Relaxed structures: TiNiSn

In strained TiNiSn, one Ni atom in 8 was replaced by Cu, Ir or Au. All runs used one cell of 24 atoms, in which the atoms and the lattice normal to the strained plane relaxed.

TiNiSn (I-4m2), under +0.75% of biaxial strain in the (001) plane, relaxed in PBE (VASP):
{"group": "I-4m2", "cell": {"a": 4.238, "c": 5.92}, "sites": [["Ni", "2c", 0, 0.5, 0.25], ["Sn", "2b", 0, 0, 0.5], ["Ti", "2a", 0, 0, 0]]}

Cu substituting for Ni in TiNiSn (I-4m2), under +0.75% of biaxial strain in the (001) plane, 1 in 8, relaxed in PBE (VASP):
{"group": "I-4m2", "cell": {"a": 8.476, "c": 11.881}, "sites": [["Cu", "2c", 0, 0.5, 0.25], ["Ni", "2d", 0, 0.5, 0.75], ["Ni", "4e", 0, 0, 0.2507], ["Ni", "8g", 0.2493, 0.2493, 0.5], ["Sn", "8i", 0, 0.2483, 0.1242], ["Sn", "8i", 0, 0.2515, 0.6257], ["Ti", "8i", 0, 0.2441, 0.3778], ["Ti", "8i", 0, 0.2504, 0.8749]]}

Ir substituting for Ni in TiNiSn (I-4m2), under +0.75% of biaxial strain in the (001) plane, 1 in 8, relaxed in PBE (VASP):
{"group": "I-4m2", "cell": {"a": 8.476, "c": 11.969}, "sites": [["Ir", "2c", 0, 0.5, 0.25], ["Ni", "2d", 0, 0.5, 0.75], ["Ni", "4e", 0, 0, 0.2504], ["Ni", "8g", 0.2496, 0.2496, 0.5], ["Sn", "8i", 0, 0.2414, 0.1207], ["Sn", "8i", 0, 0.2497, 0.6249], ["Ti", "8i", 0, 0.2492, 0.3754], ["Ti", "8i", 0, 0.2523, 0.8739]]}

Au substituting for Ni in TiNiSn (I-4m2), under +0.75% of biaxial strain in the (001) plane, 1 in 8, relaxed in PBE (VASP):
{"group": "I-4m2", "cell": {"a": 8.476, "c": 12.017}, "sites": [["Au", "2d", 0, 0.5, 0.75], ["Ni", "2c", 0, 0.5, 0.25], ["Ni", "4e", 0, 0, 0.252], ["Ni", "8g", 0.248, 0.248, 0.5], ["Sn", "8i", 0, 0.2387, 0.8807], ["Sn", "8i", 0, 0.2519, 0.374], ["Ti", "8i", 0, 0.2405, 0.6201], ["Ti", "8i", 0, 0.2526, 0.1263]]}
